Relaxed structures from a DFT study of Re on Ga's site in GaAs (F-43m)

They can include metastable forms and reference structures, such as a clean host or a free molecule. Learned potentials proposed many of the starting structures, and made any amorphous part.

A periodic cell (As27Ga26Re, charge +4), relaxed in r2SCAN:
54
Lattice="-8.502 0 8.502 0 8.502 8.502 -8.502 8.502 0" pbc="T T T"
Ga -2.872 2.897 0.069
Ga -5.63 5.645 0.067
Ga -2.866 0.041 2.866
Ga -5.646 2.853 2.854
Ga -0.068 2.889 2.877
Ga -8.449 5.646 2.86
Ga -2.84 5.684 2.851
Ga -5.638 8.482 2.87
As -4.245 4.251 4.254
As -7.089 7.082 4.266
As -9.908 9.89 4.265
Ga -5.632 0.046 5.631
Ga -2.842 2.842 5.643
Ga -8.432 2.904 5.614
Ga -0.058 5.644 5.635
Ga -2.874 8.48 5.628
Ga -11.336 5.685 5.678
Ga -5.662 5.678 5.654
Ga -8.504 8.509 5.689
Ga -5.694 11.345 5.69
As -7.092 4.282 7.091
As -9.921 7.071 7.084
As -4.271 7.084 7.083
As -12.735 9.898 7.09
As -7.086 9.895 7.091
As -9.912 12.708 7.088
Ga -5.634 2.887 8.435
Ga -2.872 5.637 8.434
Ga -8.502 5.707 8.507
Ga -11.317 8.513 8.499
Ga -5.683 8.511 8.507
Ga -8.499 11.323 8.502
Re -8.498 16.97 8.51
As -9.911 4.281 9.92
As -12.731 7.085 9.925
As -7.08 7.075 9.925
As -15.638 9.881 9.854
As -9.915 9.901 9.916
As -4.265 9.9 9.916
As -12.755 12.742 9.928
As -7.084 12.708 9.92
As -9.912 15.594 9.874
Ga -5.674 5.678 11.327
Ga -8.495 8.518 11.316
Ga -11.32 11.346 11.31
As -9.91 7.092 12.738
As -7.086 9.901 12.739
As -9.948 12.748 12.749
As -12.754 9.967 12.753
As -15.57 12.746 12.755
As -12.754 15.566 12.752
As -12.755 12.739 15.574
As -15.603 15.603 15.633
As -9.851 9.868 15.664

A periodic cell (As27Ga26Re, charge +4, atomic moments summing to 1.7 μB), relaxed in r2SCAN:
54
Lattice="-8.502 0 8.502 0 8.502 8.502 -8.502 8.502 0" pbc="T T T"
Ga -2.86 2.877 0.064
Ga -5.636 5.647 0.053
Ga -5.656 2.857 2.849
Ga -2.866 0.038 2.865
Ga -0.059 2.869 2.858
Ga -8.456 5.647 2.862
Ga -5.649 8.501 2.852
As -4.246 4.253 4.255
As -7.086 7.081 4.258
As -9.925 9.905 4.263
Ga -5.636 0.039 5.638
Ga -8.444 2.875 5.643
Ga -0.051 5.644 5.637
Ga -2.854 8.502 5.649
Ga -2.841 2.849 5.658
Ga -11.333 5.677 5.671
Ga -5.662 5.692 5.66
Ga -8.511 8.524 5.674
Ga -5.686 11.351 5.682
As -7.083 4.272 7.082
As -9.922 7.061 7.082
As -4.261 7.086 7.084
As -12.736 9.906 7.077
As -7.09 9.891 7.091
As -9.916 12.719 7.085
Ga -5.643 2.871 8.437
Ga -2.868 5.642 8.443
Ga -8.5 5.702 8.504
Ga -11.327 8.524 8.492
Ga -5.675 8.527 8.514
Ga -8.501 11.345 8.503
Re -8.496 16.955 8.508
As -9.918 4.272 9.924
As -12.741 7.081 9.922
As -7.08 7.067 9.924
As -15.623 9.908 9.875
As -9.912 9.891 9.915
As -4.265 9.91 9.93
As -12.753 12.733 9.923
As -7.084 12.719 9.922
As -9.922 15.583 9.909
Ga -11.338 5.692 11.346
Ga -5.674 5.673 11.331
Ga -8.489 8.527 11.331
Ga -11.321 11.351 11.318
As -9.916 7.087 12.747
As -7.076 9.91 12.744
As -12.753 9.941 12.753
As -15.581 12.734 12.752
As -9.929 12.732 12.754
As -12.754 15.561 12.752
As -9.873 9.896 15.642
As -12.753 12.731 15.58
As -15.589 15.584 15.592

A periodic cell (As27Ga26Re, charge +2, atomic moments summing to 1.7 μB), relaxed in r2SCAN:
54
Lattice="-8.502 0 8.502 0 8.502 8.502 -8.502 8.502 0" pbc="T T T"
Ga -2.863 2.87 0.065
Ga -5.633 5.642 0.054
Ga -5.665 2.849 2.841
Ga -2.845 5.669 2.847
Ga -2.87 0.066 2.869
Ga -0.058 2.868 2.859
Ga -8.456 5.643 2.868
Ga -5.643 8.474 2.858
As -4.249 4.248 4.253
As -7.083 7.092 4.266
As -9.911 9.915 4.273
Ga -5.632 0.066 5.632
Ga -8.446 2.868 5.643
Ga -0.051 5.643 5.633
Ga -2.86 8.473 5.643
Ga -2.836 2.847 5.662
Ga -11.324 5.679 5.681
Ga -5.657 5.669 5.654
Ga -8.497 8.499 5.684
Ga -5.683 11.331 5.682
As -7.086 4.277 7.085
As -9.914 7.089 7.089
As -4.269 7.093 7.082
As -12.728 9.914 7.09
As -7.087 9.918 7.088
As -9.911 12.735 7.09
Ga -5.639 2.87 8.436
Ga -2.87 5.642 8.443
Ga -8.501 5.686 8.502
Ga -11.318 8.499 8.505
Ga -5.685 8.501 8.5
Ga -8.5 11.32 8.503
Re -8.495 16.939 8.508
As -9.917 4.277 9.921
As -12.734 7.092 9.923
As -7.088 7.09 9.916
As -15.632 9.895 9.865
As -9.915 9.918 9.917
As -4.274 9.916 9.917
As -12.757 12.747 9.932
As -7.09 12.737 9.917
As -9.934 15.59 9.924
Ga -5.68 5.679 11.323
Ga -8.505 8.501 11.32
Ga -11.322 11.331 11.321
As -9.92 7.094 12.738
As -7.09 9.916 12.734
As -15.571 12.748 12.749
As -12.752 9.957 12.754
As -9.935 12.747 12.759
As -12.752 15.57 12.754
As -12.746 12.746 15.572
As -15.574 15.589 15.579
As -9.863 9.882 15.653

A periodic cell (As27Ga26Re), relaxed in r2SCAN:
54
Lattice="-8.502 0 8.502 0 8.502 8.502 -8.502 8.502 0" pbc="T T T"
Ga -2.825 0.021 2.824
Ga -5.66 2.844 2.831
Ga -8.481 5.671 2.835
As -4.243 4.26 4.244
As -7.071 7.098 4.247
As -9.91 9.93 4.247
Ga -5.658 0.018 5.659
Ga -8.486 2.848 5.658
Ga -2.828 2.845 5.657
Ga -11.328 5.68 5.662
Ga -5.66 5.678 5.656
Ga -8.494 8.512 5.659
As -7.074 4.267 7.073
As -9.909 7.095 7.079
As -4.251 7.099 7.07
As -12.74 9.93 7.076
As -7.077 9.928 7.077
As -9.913 12.756 7.073
Ga -11.329 2.845 8.508
Ga -5.657 2.849 8.48
Ga -14.155 5.673 8.509
Ga -8.494 5.676 8.493
Ga -2.833 5.675 8.475
Ga -11.327 8.513 8.493
Ga -5.662 8.512 8.494
Ga -8.493 11.348 8.492
Re -8.494 16.985 8.5
As -9.914 4.269 9.915
As -12.737 7.097 9.915
As -7.081 7.096 9.91
As -15.608 9.898 9.877
As -9.909 9.929 9.91
As -4.249 9.931 9.913
As -12.746 12.762 9.912
As -7.073 12.755 9.915
As -9.885 15.607 9.886
Ga -8.505 2.846 11.327
Ga -11.33 5.679 11.332
Ga -5.663 5.681 11.324
Ga -14.154 8.512 11.332
Ga -8.495 8.514 11.329
Ga -11.324 11.349 11.321
As -9.915 7.099 12.742
As -7.077 9.929 12.745
As -12.747 9.954 12.744
As -15.578 12.761 12.743
As -9.917 12.761 12.746
As -12.743 15.598 12.743
Ga -8.507 5.676 14.157
Ga -11.337 8.514 14.155
Ga -14.169 11.35 14.166
As -9.879 9.897 15.609
As -12.742 12.758 15.578
As -15.604 15.613 15.609

A periodic cell (As27Ga26Re, atomic moments summing to 1.6 μB), relaxed in r2SCAN:
54
Lattice="-8.502 0 8.502 0 8.502 8.502 -8.502 8.502 0" pbc="T T T"
Ga -2.813 0.011 2.814
Ga -5.661 2.843 2.829
Ga -0.002 2.844 2.843
Ga -8.479 5.689 2.828
Ga -5.613 8.489 2.876
As -4.242 4.255 4.244
As -7.066 7.089 4.26
As -9.909 9.925 4.252
Ga -5.674 0.011 5.673
Ga -2.824 2.847 5.658
Ga -11.33 5.683 5.66
Ga -5.664 5.659 5.669
Ga -8.487 8.511 5.666
As -7.084 4.243 7.083
As -9.908 7.095 7.079
As -4.253 7.09 7.071
As -12.737 9.925 7.076
As -7.075 9.933 7.081
As -9.911 12.763 7.074
Re -8.496 0.104 8.492
Ga -14.166 5.686 8.506
Ga -8.496 5.674 8.492
Ga -2.82 5.689 8.481
Ga -11.326 8.511 8.497
Ga -5.662 8.51 8.492
Ga -14.153 11.336 8.489
Ga -8.491 11.354 8.496
As -9.906 4.242 9.901
As -12.733 7.089 9.919
As -7.081 7.094 9.908
As -9.91 9.934 9.909
As -4.248 9.927 9.912
As -12.744 12.766 9.913
As -7.072 12.763 9.919
As -9.848 15.636 9.854
As -15.542 9.853 9.958
Ga -11.324 5.658 11.319
Ga -5.66 5.683 11.325
Ga -8.5 8.512 11.322
Ga -11.327 11.348 11.325
As -9.92 7.09 12.729
As -7.079 9.926 12.739
As -12.743 9.951 12.746
As -15.571 12.769 12.748
As -9.921 12.774 12.738
As -12.745 15.605 12.745
Ga -11.373 8.491 14.115
Ga -8.492 11.352 14.137
Ga -8.511 5.69 14.161
Ga -14.162 11.348 14.165
As -9.953 9.876 15.526
As -12.748 12.771 15.574
As -15.635 15.635 15.645
Ga -11.345 11.341 16.993

A periodic cell (As27Ga26Re, charge -2), relaxed in r2SCAN:
54
Lattice="-8.502 0 8.502 0 8.502 8.502 -8.502 8.502 0" pbc="T T T"
Ga -8.519 5.724 2.796
As -4.237 4.24 4.247
As -9.91 9.925 4.25
As -7.057 7.076 4.252
Ga -2.874 8.471 5.607
Ga -5.67 5.64 5.681
Ga -8.482 8.504 5.654
Ga -11.316 11.337 5.678
As -7.082 4.205 7.086
As -9.904 7.084 7.081
As -4.242 7.068 7.076
As -12.743 9.922 7.083
As -7.071 9.934 7.077
As -9.91 12.778 7.076
Re -8.553 0.208 8.442
Ga -8.495 5.641 8.492
Ga -14.198 5.729 8.472
Ga -11.331 8.504 8.505
Ga -5.653 8.505 8.485
Ga -8.484 11.373 8.499
Ga -11.273 14.225 8.536
Ga -14.168 11.291 8.55
As -9.755 15.711 9.794
As -9.902 4.206 9.907
As -12.738 7.081 9.931
As -7.08 7.083 9.905
As -15.567 9.789 9.936
As -9.908 9.936 9.914
As -4.239 9.922 9.909
As -12.742 12.772 9.906
As -7.063 12.783 9.926
Ga -11.309 5.643 11.315
Ga -8.501 8.505 11.331
Ga -16.944 11.295 11.331
Ga -5.666 11.332 11.32
Ga -11.334 11.358 11.339
Ga -14.15 14.174 11.339
Ga -11.276 16.981 11.285
Ga -14.124 8.516 11.37
As -9.91 7.068 12.742
As -12.74 9.94 12.748
As -7.078 9.921 12.745
As -9.92 12.791 12.731
As -12.748 15.632 12.742
As -15.579 12.772 12.751
Ga -8.536 11.335 14.13
Ga -11.343 14.182 14.15
Ga -14.146 11.359 14.156
Ga -16.952 14.226 14.213
Ga -14.208 16.981 14.213
As -10.011 9.901 15.465
As -12.758 12.792 15.579
As -15.705 15.715 15.734
Ga -11.353 11.331 16.951

A periodic cell (As27Ga26Re, charge -2, atomic moments summing to 1.4 μB), relaxed in r2SCAN:
54
Lattice="-8.502 0 8.502 0 8.502 8.502 -8.502 8.502 0" pbc="T T T"
As -4.242 4.249 4.243
As -7.074 7.079 4.233
As -9.901 9.933 4.232
Ga -8.489 8.505 5.646
Ga -5.665 5.672 5.669
Ga -11.328 11.326 5.662
As -7.074 4.239 7.078
As -9.91 7.089 7.078
As -4.226 7.083 7.074
As -12.76 9.93 7.086
As -7.068 9.925 7.071
As -9.919 12.753 7.07
Re -8.496 0.082 8.493
Ga -8.492 5.658 8.494
Ga -11.343 8.505 8.499
Ga -5.643 8.505 8.489
Ga -14.161 11.342 8.54
Ga -8.493 11.349 8.494
Ga -11.293 14.186 8.518
As -9.808 15.627 9.816
As -9.909 4.239 9.911
As -12.758 7.082 9.914
As -7.076 7.091 9.911
As -15.58 9.908 9.919
As -9.917 9.925 9.919
As -4.224 9.931 9.902
As -12.741 12.782 9.918
As -7.07 12.755 9.92
Ga -11.321 5.671 11.319
Ga -14.169 8.531 11.324
Ga -8.498 8.505 11.343
Ga -16.951 11.346 11.332
Ga -5.66 11.326 11.324
Ga -11.344 11.351 11.339
Ga -14.147 14.184 11.344
Ga -8.52 14.185 11.299
Ga -11.274 16.981 11.28
As -12.75 9.93 12.741
As -9.926 12.78 12.737
As -12.746 15.645 12.745
As -9.915 7.082 12.757
As -7.084 9.933 12.759
As -15.569 12.781 12.751
Ga -14.149 11.352 14.148
Ga -11.347 14.184 14.147
Ga -11.327 8.536 14.159
Ga -8.538 11.352 14.156
Ga -16.975 14.183 14.191
Ga -14.215 16.98 14.213
As -9.913 9.913 15.564
As -12.753 12.78 15.571
As -15.684 15.625 15.675
Ga -11.325 11.346 16.948
Ga -14.197 14.188 16.972

A periodic cell (As27Ga26Re, charge -4), relaxed in r2SCAN:
54
Lattice="-8.502 0 8.502 0 8.502 8.502 -8.502 8.502 0" pbc="T T T"
Ga -5.638 8.458 2.87
As -4.255 4.255 4.246
As -7.091 7.043 4.26
As -9.91 9.919 4.262
Ga -2.892 8.472 5.602
Ga -5.708 5.607 5.713
Ga -8.491 8.484 5.667
Ga -11.332 11.339 5.679
As -7.093 4.135 7.12
As -9.903 7.05 7.105
As -4.262 7.05 7.075
As -12.75 9.916 7.096
As -7.081 9.927 7.088
As -9.933 12.796 7.07
Re -8.525 0.33 8.482
Ga -8.489 5.581 8.515
Ga -11.343 8.482 8.515
Ga -5.653 8.486 8.495
Ga -8.507 11.385 8.499
Ga -14.151 11.272 8.607
Ga -11.261 14.243 8.566
As -9.746 15.785 9.743
As -9.883 4.133 9.909
As -12.75 7.044 9.917
As -7.084 7.058 9.918
As -9.919 9.926 9.922
As -4.249 9.92 9.915
As -12.728 12.784 9.921
As -7.085 12.808 9.918
As -15.518 9.821 10.002
Ga -11.294 5.606 11.29
Ga -8.508 8.486 11.347
Ga -5.684 11.35 11.313
Ga -8.583 14.241 11.265
Ga -11.271 16.968 11.284
Ga -16.903 11.276 11.364
Ga -11.352 11.345 11.36
Ga -14.14 14.153 11.362
As -9.926 7.046 12.736
As -12.776 9.927 12.732
As -7.085 9.921 12.746
As -9.918 12.769 12.744
As -15.575 12.784 12.777
As -12.745 15.633 12.761
Ga -14.144 11.346 14.158
Ga -8.563 11.287 14.173
Ga -11.348 14.148 14.161
Ga -16.94 14.239 14.238
Ga -14.228 16.966 14.231
As -10.029 9.861 15.461
As -12.761 12.771 15.596
As -15.775 15.785 15.752
Ga -11.321 11.281 16.934
Ga -14.248 14.246 16.921

A periodic cell (As27Ga26Re, charge -3, atomic moments summing to 0.7 μB), relaxed in r2SCAN:
54
Lattice="-8.502 0 8.502 0 8.502 8.502 -8.502 8.502 0" pbc="T T T"
As -7.07 7.058 4.247
As -4.241 4.238 4.251
As -9.906 9.92 4.25
Ga -5.679 5.637 5.693
Ga -8.482 8.493 5.655
Ga -11.319 11.327 5.682
As -7.081 4.184 7.096
As -9.905 7.071 7.088
As -4.234 7.058 7.079
As -12.752 9.917 7.091
As -7.069 9.928 7.079
As -9.918 12.777 7.076
Re -8.532 0.263 8.467
Ga -8.491 5.622 8.5
Ga -11.339 8.493 8.511
Ga -5.644 8.495 8.488
Ga -8.491 11.369 8.5
Ga -14.161 11.292 8.578
Ga -11.259 14.223 8.558
As -9.739 15.732 9.761
As -9.899 4.186 9.911
As -12.751 7.061 9.922
As -7.078 7.076 9.912
As -9.914 9.928 9.921
As -4.233 9.92 9.911
As -12.738 12.781 9.916
As -7.07 12.783 9.926
As -15.548 9.828 9.967
Ga -11.305 5.638 11.311
Ga -8.504 8.496 11.343
Ga -16.926 11.299 11.346
Ga -5.67 11.329 11.319
Ga -11.347 11.352 11.349
Ga -8.55 14.225 11.277
Ga -11.261 16.965 11.274
Ga -14.138 8.501 11.361
Ga -14.142 14.168 11.352
As -12.753 9.928 12.742
As -9.923 12.784 12.734
As -9.911 7.056 12.753
As -7.081 9.921 12.753
As -15.573 12.781 12.759
As -12.747 15.644 12.75
Ga -11.369 8.486 14.117
Ga -8.552 11.322 14.148
Ga -14.143 11.353 14.149
Ga -11.349 14.169 14.149
Ga -16.939 14.22 14.231
Ga -14.229 16.963 14.233
As -10.005 9.894 15.477
As -12.76 12.785 15.58
As -15.749 15.733 15.751
Ga -11.339 11.318 16.938
Ga -14.226 14.229 16.945

A periodic cell (As27Ga26Re, charge -1, atomic moments summing to 0.7 μB), relaxed in r2SCAN:
54
Lattice="-8.502 0 8.502 0 8.502 8.502 -8.502 8.502 0" pbc="T T T"
Ga -5.657 2.843 2.828
Ga -8.497 5.698 2.818
Ga -11.298 8.503 2.808
As -4.237 4.258 4.248
As -9.907 9.934 4.25
As -7.065 7.092 4.252
Ga -11.33 5.683 5.659
Ga -5.662 5.669 5.671
Ga -14.182 8.502 5.687
Ga -8.487 8.515 5.659
Ga -11.323 11.346 5.667
As -7.075 4.244 7.082
As -9.904 7.096 7.083
As -4.242 7.092 7.076
As -12.741 9.932 7.082
As -7.071 9.936 7.08
As -9.91 12.77 7.077
Re -8.5 0.099 8.49
Ga -14.174 5.699 8.492
Ga -8.49 5.667 8.496
Ga -11.328 8.514 8.5
Ga -5.652 8.516 8.494
Ga -14.158 11.332 8.517
Ga -8.488 11.361 8.498
Ga -11.302 14.206 8.508
As -9.821 15.655 9.848
As -9.903 4.244 9.913
As -12.737 7.094 9.922
As -7.076 7.097 9.911
As -15.559 9.861 9.936
As -9.906 9.936 9.915
As -4.238 9.932 9.916
As -12.739 12.774 9.914
As -7.067 12.77 9.923
Ga -11.317 5.67 11.324
Ga -5.652 5.684 11.335
Ga -8.493 8.515 11.335
Ga -16.973 11.333 11.335
Ga -11.326 11.357 11.334
Ga -14.13 8.512 11.362
As -9.912 7.092 12.746
As -7.072 9.933 12.748
As -9.912 12.778 12.743
As -12.741 15.618 12.748
As -12.739 9.949 12.75
As -15.574 12.774 12.754
Ga -11.351 8.511 14.139
Ga -8.51 11.344 14.151
Ga -14.152 11.357 14.165
Ga -16.981 14.205 14.186
As -9.935 9.896 15.546
As -12.744 12.778 15.583
As -15.646 15.657 15.668
Ga -11.332 11.34 16.981

A periodic cell (As27Ga26Re, charge +1, atomic moments summing to 0.9 μB), relaxed in r2SCAN:
54
Lattice="-8.502 0 8.502 0 8.502 8.502 -8.502 8.502 0" pbc="T T T"
Ga -2.837 2.848 0.035
Ga -5.641 5.649 0.032
Ga -5.669 2.844 2.842
Ga -2.842 5.671 2.841
Ga -5.653 8.492 2.85
Ga -2.851 0.033 2.85
Ga -0.041 2.86 2.854
Ga -8.464 5.655 2.855
As -4.25 4.251 4.252
As -7.079 7.093 4.263
As -9.915 9.917 4.263
Ga -8.464 2.86 5.647
Ga -0.04 5.654 5.645
Ga -5.652 0.033 5.654
Ga -2.832 2.844 5.66
Ga -11.331 5.675 5.676
Ga -5.661 5.67 5.661
Ga -8.499 8.503 5.678
Ga -2.846 8.492 5.654
Ga -5.673 11.333 5.68
As -7.085 4.269 7.084
As -9.916 7.089 7.088
As -4.263 7.092 7.081
As -12.741 9.923 7.085
As -7.084 9.919 7.089
As -9.917 12.743 7.088
Ga -5.664 2.848 8.467
Ga -8.502 5.681 8.502
Ga -2.859 5.652 8.468
Ga -11.33 8.504 8.5
Ga -5.672 8.504 8.504
Ga -8.501 11.33 8.502
Re -8.496 16.957 8.505
As -9.919 4.27 9.921
As -12.74 7.092 9.923
As -7.086 7.089 9.918
As -15.625 9.884 9.887
As -9.918 9.919 9.916
As -4.261 9.923 9.922
As -12.761 12.746 9.924
As -7.083 12.743 9.918
As -9.923 15.594 9.902
Ga -5.673 5.675 11.328
Ga -8.503 8.504 11.327
Ga -11.331 11.334 11.323
As -9.923 7.094 12.741
As -7.087 9.918 12.743
As -12.751 9.948 12.754
As -15.573 12.751 12.755
As -9.933 12.753 12.751
As -12.753 15.579 12.754
As -9.877 9.878 15.627
As -12.741 12.744 15.581
As -15.585 15.589 15.603

A periodic cell (As27Ga26Re, charge +1, atomic moments summing to 2.5 μB), relaxed in r2SCAN:
54
Lattice="-8.502 0 8.502 0 8.502 8.502 -8.502 8.502 0" pbc="T T T"
Ga -2.855 2.843 0.015
Ga -5.644 5.67 0.036
Ga -5.668 2.845 2.834
Ga -2.829 5.647 2.833
Ga -2.853 0.057 2.853
Ga -0.019 2.839 2.853
Ga -8.472 5.67 2.859
Ga -5.609 8.472 2.894
As -4.249 4.244 4.253
As -7.073 7.084 4.274
As -9.909 9.916 4.274
Ga -5.651 0.057 5.647
Ga -0.031 5.674 5.648
Ga -2.889 8.477 5.611
Ga -2.833 2.846 5.669
Ga -5.671 5.647 5.671
Ga -11.329 5.675 5.677
Ga -8.493 8.497 5.685
Ga -5.673 11.339 5.677
As -7.094 4.236 7.089
As -9.912 7.084 7.092
As -4.271 7.087 7.073
As -12.731 9.916 7.094
As -7.086 9.927 7.09
As -9.914 12.755 7.088
Re -8.503 0.039 8.503
Ga -5.653 2.838 8.478
Ga -8.502 5.664 8.502
Ga -2.854 5.674 8.465
Ga -11.321 8.497 8.511
Ga -5.681 8.498 8.495
Ga -8.499 11.34 8.504
As -9.911 4.237 9.913
As -12.729 7.084 9.933
As -7.091 7.084 9.913
As -9.915 9.927 9.917
As -4.269 9.92 9.91
As -12.753 12.755 9.926
As -7.085 12.757 9.921
As -9.898 15.61 9.909
As -15.552 9.841 9.955
Ga -5.676 5.675 11.326
Ga -8.509 8.499 11.321
Ga -11.329 11.339 11.329
As -9.928 7.086 12.733
As -7.095 9.921 12.734
As -12.752 9.953 12.754
As -15.576 12.756 12.755
As -9.932 12.76 12.751
As -12.753 15.58 12.753
Ga -8.492 11.347 14.144
As -9.953 9.859 15.55
As -12.753 12.759 15.578
As -15.595 15.611 15.611

A periodic cell (As64Ga63Re, charge -1, atomic moments summing to 0.7 μB), relaxed in r2SCAN:
128
Lattice="-11.336 0 11.336 0 11.336 11.336 -11.336 11.336 0" pbc="T T T"
Ga -11.317 14.143 2.83
Ga -8.472 11.338 2.866
As -4.249 4.248 4.25
As -7.085 7.084 4.252
As -9.912 9.917 4.253
As -12.755 12.753 4.253
Ga -5.668 -0.001 5.669
Ga -5.668 5.666 5.669
Ga -8.505 8.502 5.671
Ga -11.333 11.334 5.66
Ga -14.164 14.167 5.667
As -7.086 4.247 7.087
As -9.919 7.078 7.088
As -4.25 7.084 7.086
As -12.752 9.919 7.085
As -7.082 9.919 7.084
As -15.587 12.754 7.086
As -9.919 12.754 7.083
As -12.751 15.591 7.086
Ga -8.511 5.653 8.512
Ga -11.337 8.497 8.502
Ga -5.667 8.502 8.507
Ga -14.171 11.334 8.502
Ga -8.499 11.338 8.499
Ga -2.866 11.336 8.469
Ga -17.006 14.167 8.508
Ga -11.332 14.174 8.502
Ga -14.162 17.011 8.51
As -9.922 4.228 9.922
As -12.751 7.079 9.922
As -7.087 7.079 9.919
As -15.588 9.919 9.921
As -9.918 9.919 9.919
As -4.25 9.918 9.915
As -18.421 12.753 9.917
As -12.753 12.755 9.919
As -7.083 12.754 9.919
As -15.587 15.591 9.92
As -9.919 15.595 9.921
As -12.753 18.433 9.919
Re -11.352 0.088 11.322
Ga -11.337 5.648 11.335
Ga -14.171 8.497 11.335
Ga -8.502 8.498 11.337
Ga -17.013 11.334 11.34
Ga -11.336 11.336 11.336
Ga -5.66 11.336 11.334
Ga -14.171 14.174 11.34
Ga -8.501 14.174 11.333
Ga -2.836 14.153 11.318
Ga -17.002 17.006 11.343
Ga -11.335 17.021 11.338
Ga -19.846 14.142 11.356
Ga -14.146 19.867 11.351
As -9.922 7.079 12.75
As -12.67 21.322 12.687
As -12.75 4.228 12.751
As -15.584 7.079 12.754
As -18.421 9.917 12.76
As -12.754 9.919 12.754
As -7.084 9.92 12.751
As -21.247 12.675 12.765
As -15.589 12.754 12.754
As -9.919 12.756 12.754
As -4.25 12.752 12.755
As -18.423 15.584 12.753
As -12.752 15.595 12.753
As -7.084 15.591 12.752
As -15.583 18.431 12.751
As -9.917 18.433 12.757
Ga -14.145 22.659 14.148
Ga -14.16 5.652 14.161
Ga -17.003 8.503 14.167
Ga -11.335 8.498 14.171
Ga -14.173 11.338 14.173
Ga -8.501 11.334 14.171
Ga -17.003 14.174 14.176
Ga -11.339 14.174 14.172
Ga -5.665 14.166 14.164
Ga -19.837 17.001 14.171
Ga -14.171 17.013 14.172
Ga -8.508 17.01 14.164
Ga -17.001 19.838 14.172
Ga -11.348 19.861 14.157
As -12.753 7.079 15.585
As -15.589 9.919 15.591
As -9.921 9.919 15.588
As -18.403 12.763 15.605
As -12.753 12.754 15.589
As -7.084 12.755 15.587
As -21.254 15.585 15.586
As -15.585 15.595 15.586
As -9.92 15.591 15.588
As -18.422 18.423 15.586
As -12.754 18.428 15.585
As -15.582 21.262 15.583
Ga -14.166 8.502 17.004
Ga -17.004 11.345 17.004
Ga -11.339 11.335 17.012
Ga -19.832 14.174 17.005
Ga -14.175 14.174 17.004
Ga -8.508 14.167 17.006
Ga -22.664 17.006 17.006
Ga -17.004 17.007 17.004
Ga -11.345 17.008 17.001
Ga -19.837 19.838 17.007
Ga -14.172 19.837 17.002
As -12.757 9.917 18.421
As -15.604 12.762 18.404
As -9.917 12.753 18.421
As -18.422 15.595 18.424
As -12.756 15.59 18.418
As -21.257 18.43 18.426
As -15.587 18.424 18.422
As -18.426 21.262 18.426
Ga -17.004 14.174 19.834
Ga -11.353 14.155 19.832
Ga -19.836 17.013 19.838
Ga -14.173 17.002 19.836
Ga -17.007 19.837 19.837
Ga -22.658 19.866 19.861
Ga -19.861 22.659 19.862
As -12.782 12.712 21.221
As -15.589 15.589 21.254
As -18.423 18.429 21.256
As -21.325 21.324 21.336
Ga -17.007 17.008 22.664
Ga -19.855 19.862 22.661
